Relaxed structures: BP

A uniaxial stress strained BP along [1-100]. Positive strain is tensile. The atoms and the rest of the lattice relaxed, so that the only stress is the imposed one.

BP (P63/mmc), -1% uniaxial strain along [1-100], relaxed in rev-vdW-DF2 (VASP):
{"group": "Cmcm", "cell": {"a": 3.219, "b": 5.504, "c": 7.099}, "sites": [["B", "4c", 0, 0.0001, 0.25], ["P", "4c", 0, 0.3346, 0.25]]}

BP (P63/mmc), -0.5% uniaxial strain along [1-100], relaxed in rev-vdW-DF2 (VASP):
{"group": "Cmcm", "cell": {"a": 3.214, "b": 5.532, "c": 7.1}, "sites": [["B", "4c", 0, 0.0001, 0.25], ["P", "4c", 0, 0.3339, 0.25]]}

BP (P63/mmc), +0.5% uniaxial strain along [1-100], relaxed in rev-vdW-DF2 (VASP):
{"group": "Cmcm", "cell": {"a": 3.206, "b": 5.588, "c": 7.102}, "sites": [["B", "4c", 0, 0.0001, 0.25], ["P", "4c", 0, 0.3327, 0.75]]}

BP (P63/mmc), +1% uniaxial strain along [1-100], relaxed in rev-vdW-DF2 (VASP):
{"group": "Cmcm", "cell": {"a": 3.202, "b": 5.616, "c": 7.103}, "sites": [["B", "4c", 0, 0.0001, 0.25], ["P", "4c", 0, 0.3322, 0.75]]}

BP (P63/mmc), +1% uniaxial strain along [1-100], other dimensions held, relaxed in rev-vdW-DF2 (VASP):
{"group": "Cmcm", "cell": {"a": 3.21, "b": 5.616, "c": 7.101}, "sites": [["B", "4c", 0, 0, 0.25], ["P", "4c", 0, 0.3325, 0.75]]}
